Relaxed structures: Hf3NbCN3

Biaxial strain was applied to Hf3NbCN3 in the (001) plane. Positive strain is tensile. Indices refer to the conventional cell of the ordered crystal (Amm2). The atoms and the rest of the lattice relaxed, so that the only stress is the imposed one.

Hf3NbCN3 (Amm2), relaxed in PBEsol:
{"group": "Amm2", "cell": {"a": 3.182, "b": 6.364, "c": 8.995}, "sites": [["C", "2a", 0, 0, 0.0003], ["Hf", "2a", 0, 0, 0.7546], ["Hf", "4e", 0.5, 0.2488, 0.0007], ["N", "2a", 0, 0, 0.5013], ["N", "4e", 0.5, 0.2478, 0.7494], ["Nb", "2a", 0, 0, 0.2436]]}

Hf3NbCN3 (Amm2), -0.5% biaxial strain in the (001) plane, relaxed in r2SCAN:
{"group": "Amm2", "cell": {"a": 3.183, "b": 6.379, "c": 9.079}, "sites": [["C", "2a", 0, 0, 0.9989], ["Hf", "2a", 0, 0, 0.7562], ["Hf", "4e", 0.5, 0.2482, 0.0013], ["N", "2a", 0, 0, 0.5022], ["N", "4e", 0.5, 0.2457, 0.7494], ["Nb", "2a", 0, 0, 0.2411]]}

Hf3NbCN3 (Amm2), -0.5% biaxial strain in the (001) plane, relaxed in PBEsol:
{"group": "Amm2", "cell": {"a": 3.166, "b": 6.332, "c": 9.013}, "sites": [["C", "2a", 0, 0, 0.0002], ["Hf", "2a", 0, 0, 0.755], ["Hf", "4e", 0.5, 0.2491, 0.0007], ["N", "2a", 0, 0, 0.5013], ["N", "4e", 0.5, 0.248, 0.7494], ["Nb", "2a", 0, 0, 0.2432]]}

Hf3NbCN3 (Amm2), -0.5% biaxial strain in the (001) plane, relaxed in HSE06:
{"group": "Amm2", "cell": {"a": 3.169, "b": 6.37, "c": 9.073}, "sites": [["C", "2a", 0, 0, 0.999], ["Hf", "2a", 0, 0, 0.7568], ["Hf", "4e", 0.5, 0.2483, 0.0014], ["N", "2a", 0, 0, 0.5023], ["N", "4e", 0.5, 0.2469, 0.7494], ["Nb", "2a", 0, 0, 0.2403]]}

Hf3NbCN3 (Amm2), -1% biaxial strain in the (001) plane, relaxed in r2SCAN:
{"group": "Amm2", "cell": {"a": 3.167, "b": 6.347, "c": 9.099}, "sites": [["C", "2a", 0, 0, 0.9988], ["Hf", "2a", 0, 0, 0.7566], ["Hf", "4e", 0.5, 0.2485, 0.0014], ["N", "2a", 0, 0, 0.5021], ["N", "4e", 0.5, 0.246, 0.7495], ["Nb", "2a", 0, 0, 0.2406]]}

Hf3NbCN3 (Amm2), -1% biaxial strain in the (001) plane, relaxed in PBEsol:
{"group": "Amm2", "cell": {"a": 3.151, "b": 6.3, "c": 9.03}, "sites": [["C", "2a", 0, 0, 0.0002], ["Hf", "2a", 0, 0, 0.7553], ["Hf", "4e", 0.5, 0.2494, 0.0008], ["N", "2a", 0, 0, 0.5013], ["N", "4e", 0.5, 0.2482, 0.7494], ["Nb", "2a", 0, 0, 0.2428]]}

Hf3NbCN3 (Amm2), -1% biaxial strain in the (001) plane, relaxed in HSE06:
{"group": "Amm2", "cell": {"a": 3.153, "b": 6.338, "c": 9.093}, "sites": [["C", "2a", 0, 0, 0.9988], ["Hf", "2a", 0, 0, 0.7572], ["Hf", "4e", 0.5, 0.2486, 0.0015], ["N", "2a", 0, 0, 0.5023], ["N", "4e", 0.5, 0.2473, 0.7495], ["Nb", "2a", 0, 0, 0.2397]]}

Hf3NbCN3 (Amm2), -1.5% biaxial strain in the (001) plane, relaxed in r2SCAN:
{"group": "Amm2", "cell": {"a": 3.151, "b": 6.314, "c": 9.119}, "sites": [["C", "2a", 0, 0, 0.9987], ["Hf", "2a", 0, 0, 0.757], ["Hf", "4e", 0.5, 0.2488, 0.0016], ["N", "2a", 0, 0, 0.5021], ["N", "4e", 0.5, 0.2463, 0.7496], ["Nb", "2a", 0, 0, 0.2399]]}

Hf3NbCN3 (Amm2), -1.5% biaxial strain in the (001) plane, relaxed in PBEsol:
{"group": "Amm2", "cell": {"a": 3.135, "b": 6.269, "c": 9.048}, "sites": [["C", "2a", 0, 0, 0.0001], ["Hf", "2a", 0, 0, 0.7557], ["Hf", "4e", 0.5, 0.2496, 0.0009], ["N", "2a", 0, 0, 0.5012], ["N", "4e", 0.5, 0.2485, 0.7495], ["Nb", "2a", 0, 0, 0.2423]]}

Hf3NbCN3 (Amm2), -1.5% biaxial strain in the (001) plane, relaxed in HSE06:
{"group": "Amm2", "cell": {"a": 3.137, "b": 6.306, "c": 9.114}, "sites": [["C", "2a", 0, 0, 0.9986], ["Hf", "2a", 0, 0, 0.7576], ["Hf", "4e", 0.5, 0.2489, 0.0017], ["N", "2a", 0, 0, 0.5022], ["N", "4e", 0.5, 0.2477, 0.7496], ["Nb", "2a", 0, 0, 0.239]]}

Hf3NbCN3 (Amm2), -1.5% biaxial strain in the (001) plane, other dimensions held, relaxed in r2SCAN:
{"group": "Amm2", "cell": {"a": 3.151, "b": 6.314, "c": 9.06}, "sites": [["C", "2a", 0, 0, 0.9989], ["Hf", "2a", 0, 0, 0.7564], ["Hf", "4e", 0.5, 0.2487, 0.0013], ["N", "2a", 0, 0, 0.502], ["N", "4e", 0.5, 0.2463, 0.7495], ["Nb", "2a", 0, 0, 0.241]]}

Hf3NbCN3 (Amm2), -1.5% biaxial strain in the (001) plane, other dimensions held, relaxed in PBEsol:
{"group": "Amm2", "cell": {"a": 3.135, "b": 6.269, "c": 8.996}, "sites": [["C", "2a", 0, 0, 0.0002], ["Hf", "2a", 0, 0, 0.7551], ["Hf", "4e", 0.5, 0.2495, 0.0007], ["N", "2a", 0, 0, 0.5011], ["N", "4e", 0.5, 0.2485, 0.7495], ["Nb", "2a", 0, 0, 0.2431]]}

Hf3NbCN3 (Amm2), -1.5% biaxial strain in the (001) plane, other dimensions held, relaxed in HSE06:
{"group": "Amm2", "cell": {"a": 3.137, "b": 6.306, "c": 9.054}, "sites": [["C", "2a", 0, 0, 0.9989], ["Hf", "2a", 0, 0, 0.7569], ["Hf", "4e", 0.5, 0.2488, 0.0014], ["N", "2a", 0, 0, 0.5021], ["N", "4e", 0.5, 0.2476, 0.7496], ["Nb", "2a", 0, 0, 0.2402]]}
